Relaxed structures: Ge4S3Se5

Biaxial strain was applied to Ge4S3Se5 in the (001) plane. Positive strain is tensile. Indices refer to the conventional cell of the ordered crystal (C2). On the tetragonal axes of the simpler crystal in which S and Se aren't told apart, (001) is of the type {101}. The atoms and the rest of the lattice relaxed, so that the only stress is the imposed one.

Ge4S3Se5 (C2), -2% biaxial strain in the (001) plane, relaxed in PBE (Quantum ESPRESSO):
{"group": "C2", "cell": {"a": 11.026, "b": 5.822, "c": 11.149, "beta": 114.65}, "sites": [["Ge", "4c", 0.0543, 0.4303, 0.1809], ["Ge", "4c", 0.0674, 0.9404, 0.6898], ["S", "2a", 0, 0.2058, 0], ["S", "4c", 0.1046, 0.1847, 0.3515], ["Se", "2b", 0, 0.6973, 0.5], ["Se", "4c", 0.1304, 0.685, 0.8737], ["Se", "4c", 0.2417, 0.6831, 0.25]]}

Ge4S3Se5 (C2), -1% biaxial strain in the (001) plane, relaxed in PBE (Quantum ESPRESSO):
{"group": "C2", "cell": {"a": 11.138, "b": 5.882, "c": 11.133, "beta": 114.77}, "sites": [["Ge", "4c", 0.0543, 0.4306, 0.1816], ["Ge", "4c", 0.0679, 0.941, 0.6905], ["S", "2a", 0, 0.2089, 0], ["S", "4c", 0.1022, 0.1848, 0.3514], ["Se", "2b", 0, 0.7009, 0.5], ["Se", "4c", 0.1283, 0.685, 0.8737], ["Se", "4c", 0.2415, 0.6786, 0.2502]]}

Ge4S3Se5 (C2), +1% biaxial strain in the (001) plane, relaxed in PBE (Quantum ESPRESSO):
{"group": "C2", "cell": {"a": 11.363, "b": 6.001, "c": 11.094, "beta": 114.94}, "sites": [["Ge", "4c", 0.0544, 0.4309, 0.1828], ["Ge", "4c", 0.0688, 0.9418, 0.692], ["S", "2a", 0, 0.2142, 0], ["S", "4c", 0.0967, 0.1863, 0.3513], ["Se", "2b", 0, 0.7073, 0.5], ["Se", "4c", 0.1235, 0.6864, 0.874], ["Se", "4c", 0.2412, 0.6689, 0.2503]]}

Ge4S3Se5 (C2), +2% biaxial strain in the (001) plane, relaxed in PBE (Quantum ESPRESSO):
{"group": "C2", "cell": {"a": 11.476, "b": 6.06, "c": 11.07, "beta": 114.99}, "sites": [["Ge", "4c", 0.0539, 0.4311, 0.1833], ["Ge", "4c", 0.0697, 0.9418, 0.6927], ["S", "2a", 0, 0.2167, 0], ["S", "4c", 0.0931, 0.1875, 0.3514], ["Se", "2b", 0, 0.71, 0.5], ["Se", "4c", 0.1213, 0.6876, 0.8745], ["Se", "4c", 0.2407, 0.6636, 0.2508]]}

Ge4S3Se5 (C2), +2% biaxial strain in the (001) plane, other dimensions held, relaxed in PBE (Quantum ESPRESSO):
{"group": "C2", "cell": {"a": 11.476, "b": 6.06, "c": 11.155, "beta": 115.32}, "sites": [["Ge", "4c", 0.0541, 0.4307, 0.1829], ["Ge", "4c", 0.0688, 0.942, 0.6926], ["S", "2a", 0, 0.2174, 0], ["S", "4c", 0.0945, 0.1869, 0.3503], ["Se", "2b", 0, 0.7117, 0.5], ["Se", "4c", 0.1215, 0.6868, 0.8733], ["Se", "4c", 0.241, 0.664, 0.2499]]}
